Relaxed structures: GeSb2Se2Te2

Hydrostatic pressure was applied to GeSb2Se2Te2. The atoms and the lattice relaxed at each pressure.

GeSb2Se2Te2 (Imm2), at 0.5 GPa, relaxed in PBEsol (VASP):
{"group": "Imm2", "cell": {"a": 5.794, "b": 5.866, "c": 11.611}, "sites": [["Ge", "2a", 0, 0, 0.9906], ["Sb", "2a", 0, 0, 0.4742], ["Sb", "2b", 0, 0.5, 0.7462], ["Se", "2a", 0, 0, 0.2505], ["Se", "2b", 0, 0.5, 0.5087], ["Te", "2a", 0, 0, 0.759], ["Te", "2b", 0, 0.5, 0.0207]]}

GeSb2Se2Te2 (Imm2), at 1 GPa, relaxed in PBEsol (VASP):
{"group": "Imm2", "cell": {"a": 5.775, "b": 5.85, "c": 11.549}, "sites": [["Ge", "2a", 0, 0, 0.9914], ["Sb", "2a", 0, 0, 0.4745], ["Sb", "2b", 0, 0.5, 0.7464], ["Se", "2a", 0, 0, 0.2495], ["Se", "2b", 0, 0.5, 0.5076], ["Te", "2a", 0, 0, 0.7586], ["Te", "2b", 0, 0.5, 0.022]]}

GeSb2Se2Te2 (Imm2), at 2 GPa, relaxed in PBEsol (VASP):
{"group": "Imm2", "cell": {"a": 5.74, "b": 5.819, "c": 11.437}, "sites": [["Ge", "2a", 0, 0, 0.9928], ["Sb", "2a", 0, 0, 0.475], ["Sb", "2b", 0, 0.5, 0.7465], ["Se", "2a", 0, 0, 0.2476], ["Se", "2b", 0, 0.5, 0.5054], ["Te", "2a", 0, 0, 0.7579], ["Te", "2b", 0, 0.5, 0.0247]]}
